Relaxed structures: Cs6OTe2

In Cs6OTe2, one Te atom in 6 was replaced by Se, Sb or I. All runs used one cell of 27 atoms, in which the atoms and the lattice relaxed.

Cs6OTe2 (P-3), relaxed in r2SCAN (VASP):
{"group": "P-3", "cell": {"a": 8.242, "c": 6.615}, "sites": [["Cs", "6g", 0.1709, 0.8288, 0.7705], ["O", "1a", 0, 0, 0], ["Te", "2d", "1/3", "2/3", 0.2491]]}

Cs6OTe2 (P-3), relaxed in PBEsol (VASP):
{"group": "P-3", "cell": {"a": 8.094, "c": 6.494}, "sites": [["Cs", "6g", 0.1716, 0.3434, 0.7703], ["O", "1a", 0, 0, 0], ["Te", "2d", "1/3", "2/3", 0.2471]]}

Se substituting for Te in Cs6OTe2 (P-3), 1 in 6, relaxed in r2SCAN (VASP):
{"group": "R3", "cell": {"a": 14.218, "c": 19.686}, "sites": [["Cs", "9b", 0.0005, 0.8414, 0.9255], ["Cs", "9b", 0.0014, 0.8381, 0.5901], ["Cs", "9b", 0.0033, 0.4971, 0.7437], ["Cs", "9b", 0.1625, 0.3333, 0.4103], ["Cs", "9b", 0.1625, 0.1618, 0.255], ["Cs", "9b", 0.1649, 0.3381, 0.744], ["O", "9b", 0.0003, 0.6657, 0.6664], ["Se", "3a", 0, 0, 0.0781], ["Te", "3a", 0, 0, 0.4154], ["Te", "3a", 0, 0, 0.7502], ["Te", "9b", 0.0005, 0.3338, 0.9171]]}

Se substituting for Te in Cs6OTe2 (P-3), 1 in 6, relaxed in PBEsol (VASP):
{"group": "R3", "cell": {"a": 13.96, "c": 19.344}, "sites": [["Cs", "9b", 0.0001, 0.4949, 0.0771], ["Cs", "9b", 0.0006, 0.842, 0.9253], ["Cs", "9b", 0.0011, 0.8387, 0.5901], ["Cs", "9b", 0.0033, 0.4965, 0.7438], ["Cs", "9b", 0.162, 0.1613, 0.2551], ["Cs", "9b", 0.1642, 0.3381, 0.744], ["O", "9b", 0, 0.6657, 0.6666], ["Se", "3a", 0, 0, 0.0767], ["Te", "3a", 0, 0, 0.4148], ["Te", "3a", 0, 0, 0.7496], ["Te", "9b", 0.0005, 0.3338, 0.9177]]}

Sb substituting for Te in Cs6OTe2 (P-3), 1 in 6, spin-polarized, relaxed in r2SCAN (VASP):
{"group": "R3", "cell": {"a": 14.35, "c": 19.774}, "sites": [["Cs", "9b", 0.0015, 0.8375, 0.5894], ["Cs", "9b", 0.0043, 0.4984, 0.7436], ["Cs", "9b", 0.1618, 0.161, 0.923], ["Cs", "9b", 0.1626, 0.3338, 0.7431], ["Cs", "9b", 0.1636, 0.1634, 0.2588], ["Cs", "9b", 0.1638, 0.3376, 0.4096], ["O", "9b", 0.0006, 0.6651, 0.3315], ["Sb", "3a", 0, 0, 0.4185], ["Te", "3a", 0, 0, 0.0838], ["Te", "3a", 0, 0, 0.7492], ["Te", "9b", 0.0003, 0.3345, 0.5838]]}

Sb substituting for Te in Cs6OTe2 (P-3), 1 in 6, spin-polarized, relaxed in PBEsol (VASP):
{"group": "R3", "cell": {"a": 14.092, "c": 19.392}, "sites": [["Cs", "9b", 0, 0.8376, 0.2587], ["Cs", "9b", 0.0013, 0.838, 0.5891], ["Cs", "9b", 0.0037, 0.4977, 0.7439], ["Cs", "9b", 0.161, 0.1604, 0.9228], ["Cs", "9b", 0.1617, 0.3338, 0.7432], ["Cs", "9b", 0.1628, 0.3373, 0.4099], ["O", "9b", 0.0009, 0.6652, 0.3314], ["Sb", "3a", 0, 0, 0.4185], ["Te", "3a", 0, 0, 0.0831], ["Te", "3a", 0, 0, 0.7486], ["Te", "9b", 0.0002, 0.3347, 0.5843]]}

I substituting for Te in Cs6OTe2 (P-3), 1 in 6, spin-polarized, relaxed in r2SCAN (VASP):
{"group": "R3", "cell": {"a": 14.249, "c": 20.459}, "sites": [["Cs", "9b", 0.0001, 0.8335, 0.9213], ["Cs", "9b", 0.0023, 0.8355, 0.2603], ["Cs", "9b", 0.0087, 0.5009, 0.4074], ["Cs", "9b", 0.1641, 0.3347, 0.4106], ["Cs", "9b", 0.1644, 0.1617, 0.5897], ["Cs", "9b", 0.1666, 0.3408, 0.0763], ["I", "3a", 0, 0, 0.0847], ["O", "9b", 0.0009, 0.6686, 0.0008], ["Te", "3a", 0, 0, 0.4175], ["Te", "3a", 0, 0, 0.749], ["Te", "9b", 0.0002, 0.3363, 0.583]]}

I substituting for Te in Cs6OTe2 (P-3), 1 in 6, spin-polarized, relaxed in PBEsol (VASP):
{"group": "R3", "cell": {"a": 13.995, "c": 20.057}, "sites": [["Cs", "9b", 0.0002, 0.8342, 0.2544], ["Cs", "9b", 0.0025, 0.8362, 0.5932], ["Cs", "9b", 0.0089, 0.5003, 0.7411], ["Cs", "9b", 0.1634, 0.3345, 0.7443], ["Cs", "9b", 0.1639, 0.1611, 0.9229], ["Cs", "9b", 0.1662, 0.3411, 0.4098], ["I", "3a", 0, 0, 0.4172], ["O", "9b", 0.0008, 0.6683, 0.3341], ["Te", "3a", 0, 0, 0.0816], ["Te", "3a", 0, 0, 0.7499], ["Te", "9b", 0.0004, 0.3363, 0.9173]]}
